Relaxed structures: N

Hydrostatic pressure was applied to N. The atoms and the lattice relaxed at each pressure.

N (P63/mmc), relaxed in rVV10 (VASP) (doubtful: two programs disagree under rVV10):
{"group": "P6_3/mmc", "cell": {"a": 3.601, "c": 7.094}, "sites": [["N", "4f", "1/3", "2/3", 0.1715]]}

N (P63/mmc), relaxed in r2SCAN+D3(BJ) (our DFT code) (doubtful: two programs disagree under rVV10):
{"group": "P6_3/mmc", "cell": {"a": 3.651, "c": 7.727}, "sites": [["N", "4f", "1/3", "2/3", 0.1792]]}

N (P63/mmc), relaxed in PBEsol+D3(BJ) (GPAW):
{"group": "P6_3/mmc", "cell": {"a": 3.708, "c": 7.088}, "sites": [["N", "4f", "1/3", "2/3", 0.1724]]}

N (P63/mmc), relaxed in rev-vdW-DF2 (CP2K):
{"group": "P6_3/mmc", "cell": {"a": 3.624, "c": 7.55}, "sites": [["N", "4f", "1/3", "2/3", 0.1758]]}

N (P63/mmc), at 0.5 GPa, relaxed in rVV10 (VASP) (doubtful: two programs disagree under rVV10):
{"group": "P6_3/mmc", "cell": {"a": 3.463, "c": 7.016}, "sites": [["N", "4f", "1/3", "2/3", 0.1707]]}

N (P63/mmc), at 0.5 GPa, relaxed in r2SCAN+D3(BJ) (our DFT code) (doubtful: two programs disagree under rVV10):
{"group": "P6_3/mmc", "cell": {"a": 3.479, "c": 7.411}, "sites": [["N", "4f", "1/3", "2/3", 0.1762]]}

N (P63/mmc), at 0.5 GPa, relaxed in PBEsol+D3(BJ) (GPAW):
{"group": "P6_3/mmc", "cell": {"a": 3.51, "c": 7.0}, "sites": [["N", "4f", "1/3", "2/3", 0.1714]]}

N (P63/mmc), at 0.5 GPa, relaxed in rev-vdW-DF2 (CP2K):
{"group": "P6_3/mmc", "cell": {"a": 3.475, "c": 7.402}, "sites": [["N", "4f", "1/3", "2/3", 0.1744]]}

N (P63/mmc), at 1 GPa, relaxed in rVV10 (VASP) (doubtful: two programs disagree under rVV10):
{"group": "P6_3/mmc", "cell": {"a": 3.385, "c": 6.945}, "sites": [["N", "4f", "1/3", "2/3", 0.1699]]}

N (P63/mmc), at 1 GPa, relaxed in r2SCAN+D3(BJ) (our DFT code) (doubtful: two programs disagree under rVV10):
{"group": "P6_3/mmc", "cell": {"a": 3.389, "c": 7.261}, "sites": [["N", "4f", "1/3", "2/3", 0.1747]]}

N (P63/mmc), at 1 GPa, relaxed in PBEsol+D3(BJ) (GPAW):
{"group": "P6_3/mmc", "cell": {"a": 3.407, "c": 6.922}, "sites": [["N", "4f", "1/3", "2/3", 0.1705]]}

N (P63/mmc), at 1 GPa, relaxed in rev-vdW-DF2 (CP2K):
{"group": "P6_3/mmc", "cell": {"a": 3.391, "c": 7.267}, "sites": [["N", "4f", "1/3", "2/3", 0.173]]}

N (P63/mmc), at 1.5 GPa, relaxed in rVV10 (VASP) (doubtful: two programs disagree under rVV10):
{"group": "P6_3/mmc", "cell": {"a": 3.329, "c": 6.885}, "sites": [["N", "4f", "1/3", "2/3", 0.1692]]}

N (P63/mmc), at 1.5 GPa, relaxed in r2SCAN+D3(BJ) (our DFT code) (doubtful: two programs disagree under rVV10):
{"group": "P6_3/mmc", "cell": {"a": 3.327, "c": 7.154}, "sites": [["N", "4f", "1/3", "2/3", 0.1736]]}

N (P63/mmc), at 1.5 GPa, relaxed in PBEsol+D3(BJ) (GPAW):
{"group": "P6_3/mmc", "cell": {"a": 3.336, "c": 6.85}, "sites": [["N", "4f", "1/3", "2/3", 0.1697]]}
